Relaxed structures: Ga3Al3N4As2

One point defect at a time was put into Ga3Al3N4As2: N vacancy (site 4 of 4); Ga vacancy (next to 4 N); As vacancy (next to 3 Al and 1 Ga). The perfect cell has 36 atoms. Its lattice was held, and the atoms relaxed.

Ga3Al3N4As2 (P3m1), relaxed in r2SCAN:
{"group": "P3m1", "cell": {"a": 3.401, "c": 17.084}, "sites": [["Al", "1b", "1/3", "2/3", 0.0012], ["Al", "1b", "1/3", "2/3", 0.3585], ["Al", "1b", "1/3", "2/3", 0.6431], ["As", "1a", 0, 0, 0.2881], ["As", "1b", "1/3", "2/3", 0.7873], ["Ga", "1a", 0, 0, 0.1451], ["Ga", "1a", 0, 0, 0.5008], ["Ga", "1a", 0, 0, 0.8572], ["N", "1a", 0, 0, 0.6162], ["N", "1a", 0, 0, 0.9717], ["N", "1b", "1/3", "2/3", 0.1116], ["N", "1b", "1/3", "2/3", 0.4692]]}

Ga3Al3N4As2 (P3m1), relaxed in PBEsol:
{"group": "P3m1", "cell": {"a": 3.385, "c": 17.185}, "sites": [["Al", "1c", "2/3", "1/3", 0.3578], ["Al", "1c", "2/3", "1/3", 0.6399], ["Al", "1c", "2/3", "1/3", 0.9989], ["As", "1a", 0, 0, 0.713], ["As", "1c", "2/3", "1/3", 0.2137], ["Ga", "1a", 0, 0, 0.1417], ["Ga", "1a", 0, 0, 0.4989], ["Ga", "1a", 0, 0, 0.8558], ["N", "1a", 0, 0, 0.0281], ["N", "1a", 0, 0, 0.3837], ["N", "1c", "2/3", "1/3", 0.5298], ["N", "1c", "2/3", "1/3", 0.8887]]}

Ga3Al3N4As2 (P3m1), relaxed in r2SCAN+SOC:
{"group": "P3m1", "cell": {"a": 3.401, "c": 17.084}, "sites": [["Al", "1b", "1/3", "2/3", 0.0012], ["Al", "1b", "1/3", "2/3", 0.3585], ["Al", "1b", "1/3", "2/3", 0.6431], ["As", "1a", 0, 0, 0.2881], ["As", "1b", "1/3", "2/3", 0.7873], ["Ga", "1a", 0, 0, 0.1451], ["Ga", "1a", 0, 0, 0.5008], ["Ga", "1a", 0, 0, 0.8572], ["N", "1a", 0, 0, 0.6162], ["N", "1a", 0, 0, 0.9716], ["N", "1b", "1/3", "2/3", 0.1116], ["N", "1b", "1/3", "2/3", 0.4692]]}

A neutral N vacancy (site 4 of 4) in Ga3Al3N4As2 (P3m1), 36-atom cell, relaxed in r2SCAN:
{"group": "P31m", "cell": {"a": 5.891, "c": 17.084}, "sites": [["Al", "3c", 0, 0.6269, 0.0061], ["Al", "3c", 0, 0.6696, 0.6428], ["Al", "3c", 0, 0.6697, 0.3527], ["As", "1a", 0, 0, 0.7176], ["As", "2b", "1/3", "2/3", 0.7143], ["As", "3c", 0, 0.7169, 0.2071], ["Ga", "1a", 0, 0, 0.0765], ["Ga", "1a", 0, 0, 0.4985], ["Ga", "1a", 0, 0, 0.8656], ["Ga", "2b", "1/3", "2/3", 0.1492], ["Ga", "2b", "1/3", "2/3", 0.4976], ["Ga", "2b", "1/3", "2/3", 0.8591], ["N", "1a", 0, 0, 0.3847], ["N", "2b", "1/3", "2/3", 0.0347], ["N", "2b", "1/3", "2/3", 0.3822], ["N", "3c", 0, 0.6623, 0.8939], ["N", "3c", 0, 0.6666, 0.5322]]}

A neutral N vacancy (site 4 of 4) in Ga3Al3N4As2 (P3m1), 36-atom cell, relaxed in PBEsol:
{"group": "P31m", "cell": {"a": 5.862, "c": 17.185}, "sites": [["Al", "3c", 0, 0.6276, 0.0065], ["Al", "3c", 0, 0.6687, 0.3528], ["Al", "3c", 0, 0.6709, 0.6411], ["As", "1a", 0, 0, 0.7194], ["As", "2b", "1/3", "2/3", 0.7151], ["As", "3c", 0, 0.7211, 0.2075], ["Ga", "1a", 0, 0, 0.0767], ["Ga", "1a", 0, 0, 0.4975], ["Ga", "1a", 0, 0, 0.8681], ["Ga", "2b", "1/3", "2/3", 0.1487], ["Ga", "2b", "1/3", "2/3", 0.497], ["Ga", "2b", "1/3", "2/3", 0.8602], ["N", "1a", 0, 0, 0.3842], ["N", "2b", "1/3", "2/3", 0.0351], ["N", "2b", "1/3", "2/3", 0.382], ["N", "3c", 0, 0.6622, 0.8943], ["N", "3c", 0, 0.667, 0.5311]]}

A neutral N vacancy (site 4 of 4) in Ga3Al3N4As2 (P3m1), 36-atom cell, relaxed in r2SCAN+SOC:
{"group": "P31m", "cell": {"a": 5.89, "c": 17.084}, "sites": [["Al", "3c", 0, 0.627, 0.0061], ["Al", "3c", 0, 0.6696, 0.6428], ["Al", "3c", 0, 0.6697, 0.3528], ["As", "1a", 0, 0, 0.7176], ["As", "2b", "1/3", "2/3", 0.7143], ["As", "3c", 0, 0.7168, 0.2071], ["Ga", "1a", 0, 0, 0.0766], ["Ga", "1a", 0, 0, 0.4985], ["Ga", "1a", 0, 0, 0.8655], ["Ga", "2b", "1/3", "2/3", 0.1492], ["Ga", "2b", "1/3", "2/3", 0.4976], ["Ga", "2b", "1/3", "2/3", 0.8591], ["N", "1a", 0, 0, 0.3847], ["N", "2b", "1/3", "2/3", 0.0347], ["N", "2b", "1/3", "2/3", 0.3822], ["N", "3c", 0, 0.6623, 0.8939], ["N", "3c", 0, 0.6666, 0.5322]]}

A neutral Ga vacancy (next to 4 N) in Ga3Al3N4As2 (P3m1), 36-atom cell, relaxed in r2SCAN:
{"group": "P31m", "cell": {"a": 5.891, "c": 17.084}, "sites": [["Al", "3c", 0, 0.6663, 0.994], ["Al", "3c", 0, 0.6738, 0.6302], ["Al", "3c", 0, 0.6835, 0.395], ["As", "1a", 0, 0, 0.709], ["As", "2b", "1/3", "2/3", 0.7073], ["As", "3c", 0, 0.6656, 0.2146], ["Ga", "1a", 0, 0, 0.1365], ["Ga", "1a", 0, 0, 0.8526], ["Ga", "2b", "1/3", "2/3", 0.1356], ["Ga", "2b", "1/3", "2/3", 0.5049], ["Ga", "2b", "1/3", "2/3", 0.8505], ["N", "1a", 0, 0, 0.0208], ["N", "1a", 0, 0, 0.3847], ["N", "2b", "1/3", "2/3", 0.0203], ["N", "2b", "1/3", "2/3", 0.3913], ["N", "3c", 0, 0.6353, 0.5261], ["N", "3c", 0, 0.6669, 0.883]]}

A neutral Ga vacancy (next to 4 N) in Ga3Al3N4As2 (P3m1), 36-atom cell, relaxed in PBEsol:
{"group": "P31m", "cell": {"a": 5.862, "c": 17.185}, "sites": [["Al", "3c", 0, 0.666, 0.9948], ["Al", "3c", 0, 0.676, 0.629], ["Al", "3c", 0, 0.6825, 0.3933], ["As", "1a", 0, 0, 0.7106], ["As", "2b", "1/3", "2/3", 0.7074], ["As", "3c", 0, 0.6658, 0.2163], ["Ga", "1a", 0, 0, 0.1368], ["Ga", "1a", 0, 0, 0.8543], ["Ga", "2b", "1/3", "2/3", 0.1359], ["Ga", "2b", "1/3", "2/3", 0.5044], ["Ga", "2b", "1/3", "2/3", 0.8512], ["N", "1a", 0, 0, 0.0214], ["N", "1a", 0, 0, 0.3823], ["N", "2b", "1/3", "2/3", 0.021], ["N", "2b", "1/3", "2/3", 0.3905], ["N", "3c", 0, 0.6399, 0.5247], ["N", "3c", 0, 0.6664, 0.8836]]}

A neutral Ga vacancy (next to 4 N) in Ga3Al3N4As2 (P3m1), 36-atom cell, relaxed in r2SCAN+SOC:
{"group": "P31m", "cell": {"a": 5.89, "c": 17.084}, "sites": [["Al", "3c", 0, 0.6663, 0.994], ["Al", "3c", 0, 0.6737, 0.6302], ["Al", "3c", 0, 0.6835, 0.3949], ["As", "1a", 0, 0, 0.709], ["As", "2b", "1/3", "2/3", 0.7073], ["As", "3c", 0, 0.6658, 0.2146], ["Ga", "1a", 0, 0, 0.1364], ["Ga", "1a", 0, 0, 0.8526], ["Ga", "2b", "1/3", "2/3", 0.1356], ["Ga", "2b", "1/3", "2/3", 0.5049], ["Ga", "2b", "1/3", "2/3", 0.8505], ["N", "1a", 0, 0, 0.0208], ["N", "1a", 0, 0, 0.3847], ["N", "2b", "1/3", "2/3", 0.0203], ["N", "2b", "1/3", "2/3", 0.3912], ["N", "3c", 0, 0.6352, 0.5261], ["N", "3c", 0, 0.6669, 0.883]]}

A neutral As vacancy (next to 3 Al and 1 Ga) in Ga3Al3N4As2 (P3m1), 36-atom cell, relaxed in r2SCAN:
{"group": "P31m", "cell": {"a": 5.891, "c": 17.084}, "sites": [["Al", "3c", 0, 0.6659, 0.3634], ["Al", "3c", 0, 0.6672, 0.9933], ["Al", "3c", 0, 0.7296, 0.6462], ["As", "2b", "1/3", "2/3", 0.7072], ["As", "3c", 0, 0.6671, 0.2152], ["Ga", "1a", 0, 0, 0.1399], ["Ga", "1a", 0, 0, 0.5025], ["Ga", "1a", 0, 0, 0.8284], ["Ga", "2b", "1/3", "2/3", 0.1405], ["Ga", "2b", "1/3", "2/3", 0.5055], ["Ga", "2b", "1/3", "2/3", 0.8528], ["N", "1a", 0, 0, 0.0271], ["N", "1a", 0, 0, 0.3861], ["N", "2b", "1/3", "2/3", 0.0283], ["N", "2b", "1/3", "2/3", 0.3875], ["N", "3c", 0, 0.6516, 0.8853], ["N", "3c", 0, 0.6669, 0.5328]]}

A neutral As vacancy (next to 3 Al and 1 Ga) in Ga3Al3N4As2 (P3m1), 36-atom cell, relaxed in PBEsol:
{"group": "P31m", "cell": {"a": 5.862, "c": 17.185}, "sites": [["Al", "3c", 0, 0.6655, 0.3643], ["Al", "3c", 0, 0.6678, 0.9928], ["Al", "3c", 0, 0.7312, 0.6466], ["As", "2b", "1/3", "2/3", 0.7081], ["As", "3c", 0, 0.6668, 0.2157], ["Ga", "1a", 0, 0, 0.139], ["Ga", "1a", 0, 0, 0.5022], ["Ga", "1a", 0, 0, 0.827], ["Ga", "2b", "1/3", "2/3", 0.1393], ["Ga", "2b", "1/3", "2/3", 0.5061], ["Ga", "2b", "1/3", "2/3", 0.8529], ["N", "1a", 0, 0, 0.0268], ["N", "1a", 0, 0, 0.3862], ["N", "2b", "1/3", "2/3", 0.0275], ["N", "2b", "1/3", "2/3", 0.388], ["N", "3c", 0, 0.6538, 0.8848], ["N", "3c", 0, 0.6675, 0.5331]]}

A neutral As vacancy (next to 3 Al and 1 Ga) in Ga3Al3N4As2 (P3m1), 36-atom cell, relaxed in r2SCAN+SOC:
{"group": "P31m", "cell": {"a": 5.89, "c": 17.084}, "sites": [["Al", "3c", 0, 0.6659, 0.3634], ["Al", "3c", 0, 0.6672, 0.9933], ["Al", "3c", 0, 0.7296, 0.6462], ["As", "2b", "1/3", "2/3", 0.7072], ["As", "3c", 0, 0.6671, 0.2153], ["Ga", "1a", 0, 0, 0.1399], ["Ga", "1a", 0, 0, 0.5025], ["Ga", "1a", 0, 0, 0.8283], ["Ga", "2b", "1/3", "2/3", 0.1406], ["Ga", "2b", "1/3", "2/3", 0.5055], ["Ga", "2b", "1/3", "2/3", 0.8529], ["N", "1a", 0, 0, 0.0271], ["N", "1a", 0, 0, 0.3861], ["N", "2b", "1/3", "2/3", 0.0283], ["N", "2b", "1/3", "2/3", 0.3875], ["N", "3c", 0, 0.6516, 0.8854], ["N", "3c", 0, 0.6669, 0.5329]]}
